Crystal record: BaCaHg2O4 (P4/mmm)

This crystal was modelled from SrCaCd2O4 (P4/mmm; itself made from CaCuO2 by substitution) by replacing Sr by Ba, then replacing Cd by Hg.

How was it computed?
We optimised the atoms and lattice with plane-wave PBE in VASP, keeping the symmetry. For comparison we relaxed it with the machine-learned potential MACE-MPA-0.

Computing times, on virtual CPUs of a shared server
Method | k-points | One run
PBE (VASP) | 8×8×5 | 3.3 min on 1 CPU
r2SCAN (VASP) | 8×8×5 | 4.6 min on 2 CPUs
MACE-MPA-0 | n/a | under 1 s on 1 CPU
One run is the wall time to compute the 8-atom cell from scratch, at fixed geometry with those k-points, plus any analysis of its bands, orbitals and charges, which differs between methods.

A machine-learned potential finds that this structure, once disturbed, distorts and gains at least 206 meV per atom. The density of states is a broadened average over interpolated bands, and can be 20% or more from the value at the Fermi level itself.

What does the calculation predict?
Method | Formation energy (eV/atom) | Volume per atom (Å³) | Density of states at E_F (states/eV per atom)
PBE | −1.360 | 17.31 | 0.14
MACE-MPA-0 | −1.517 | 17.05 | n/a

It has no band gap in PBE.

What is known of its stability?
At 0 K, MACE-MPA-0 finds it unstable, with imaginary vibration at the zone centre (down to 102i cm⁻¹).

Where are the atoms?
The crystal is tetragonal (P4/mmm). Its primitive cell in extended XYZ format, in Å:
8
Lattice="4.4682 0 0 0 4.4682 0 0 0 6.9382" pbc="T T T"
O 2.234 0 5.055
O 0 2.234 5.055
O 2.234 0 1.883
O 0 2.234 1.883
Ca 2.234 2.234 3.469
Ba 2.234 2.234 0
Hg 0 0 5.047
Hg 0 0 1.891